Tetragonal BaTi2FeF11 from first principles

The starting structure is that of LiBaZr2F11 (I4/m), with Li replaced by Fe, and Zr replaced by Ti.

Method
VASP relaxed the atoms and the lattice in PBE+U, with PBE PAW potentials (F, Ti_pv, Fe_pv, Ba_sv_GW), a 520 eV cutoff, Gaussian smearing of 0.05 eV, U = 5.3 eV on Fe d and 4×4×4 k-points along the computed cell's own vectors. r2SCAN was run once at that geometry, with no U, from the same starting spins. The spins are collinear and spin–orbit coupling is left out, so no moment has an orbital part. An atom's moment is the part within a sphere round it, so the atoms' moments needn't add up to the cell's. In a test, such moments on V to Ni lay typically 0.2 to 0.4 μB from measured ordered moments. In a test, a search of spin orders like the one below ended with antiparallel spins for three in four known antiferromagnets, and with parallel ones for seven in eight ferromagnets.

Computing times, on virtual CPUs of a shared Intel Xeon server
Method | k-points | Work | Runs | Total CPU time
PBE+U (VASP) | 4×4×4 | 1 cell of 30 atoms, relaxed | 7 | 28 h
r2SCAN (VASP) | 4×4×4 | 1 cell of 30 atoms, fixed geometry | 1 | 8.9 h
A total includes any relaxation, mostly from another method's geometry, and further runs for band edges, spin states, other properties or references, whose cells and meshes can differ.

A machine-learned potential finds that the relaxed structure, once disturbed, distorts and gains about 21 meV per atom or more. In a metal, r2SCAN tends to overstate moments. The PBE+U formation energy is against the pure elements, each relaxed by the same method but with no U on Fe. It includes the fitted corrections of Wang et al. (2021) that the Materials Project uses: −0.462 eV for each F and −2.256 eV for each Fe. In a test on known compounds, such values lay typically 0.05 eV per atom from measured enthalpies, and over 0.18 in one case of ten. It doesn't show whether the crystal is stable against other compounds.

Structure
The crystal is tetragonal, I4/m (No. 87), with a = 8.095 Å, c = 11.373 Å. These and the sites are of the conventional cell, and the computed one has 30 atoms.

Element | Site | Position | Spin moment in PBE+U (μB) | Spin moment in r2SCAN (μB)
F | 16i | 0.2073, 0.0730, 0.3971 | 0.00 | 0.00
F | 8h | 0.1411, 0.1788, 0 | 0.00 | 0.00
F | 16i | 0.3246, 0.1224, 0.1649 | 0.02 | 0.04
F | 4c | 0, 1/2, 0 | −0.01 | −0.01
Ti | 8h | 0.3729, 0.2230, 0 | 0.48 | 0.51
Fe | 4d | 0, 1/2, 1/4 | 3.77 | 3.72
Ba | 4e | 0, 0, 0.1872 | 0.00 | 0.00

Results
Property | Method and value
Net spin moment of the 30-atom cell | PBE+U gives 10.00 μB, r2SCAN gives 10.21 μB
Formation energy | PBE+U gives −3.512 eV/atom
Volume | PBE+U gives 12.42 Å³ per atom

In PBE+U the state given has parallel spins, and no gap or one of under 0.1 eV. Its spins started with sizes of 0.6 μB on Ti and 5 μB on Fe. The crystal was first relaxed from a start with parallel spins, and two other patterns of signs were then tried at that geometry. The first state is the one given. The nearest other had antiparallel spins that don't cancel, with a net moment of 6.94 μB for this cell, and lay 346 meV per atom of Fe or Ti above it. An order that wasn't tried may lie lower. The relaxation kept the symmetry of the atoms and their starting spins. Any distortions of under 0.02 Å were then averaged out.